Relaxed structures: BeCd2Zn2Te5

In BeCd2Zn2Te5, every Te atom was replaced by S or Se. Each began in the structure of BeCd2Zn2Te5, and the atoms and the lattice relaxed within its symmetry.

BeCd2Zn2S5 (Imm2), relaxed in PBEsol:
{"group": "Imm2", "cell": {"a": 3.799, "b": 3.8, "c": 27.865}, "sites": [["Be", "2a", 0, 0, 0.7962], ["Cd", "2a", 0, 0, 0.3925], ["Cd", "2a", 0, 0, 0.6038], ["S", "2b", 0, 0.5, 0.1618], ["S", "2b", 0, 0.5, 0.3342], ["S", "2b", 0, 0.5, 0.5457], ["S", "2b", 0, 0.5, 0.7577], ["S", "2b", 0, 0.5, 0.9505], ["Zn", "2a", 0, 0, 0.2094], ["Zn", "2a", 0, 0, 0.9981]]}

BeCd2Zn2Se5 (Imm2), relaxed in PBEsol:
{"group": "Imm2", "cell": {"a": 3.997, "b": 3.997, "c": 29.162}, "sites": [["Be", "2b", 0, 0.5, 0.7966], ["Cd", "2b", 0, 0.5, 0.3931], ["Cd", "2b", 0, 0.5, 0.6035], ["Se", "2a", 0, 0, 0.1609], ["Se", "2a", 0, 0, 0.3354], ["Se", "2a", 0, 0, 0.5461], ["Se", "2a", 0, 0, 0.7571], ["Se", "2a", 0, 0, 0.9505], ["Zn", "2b", 0, 0.5, 0.2086], ["Zn", "2b", 0, 0.5, 0.9983]]}
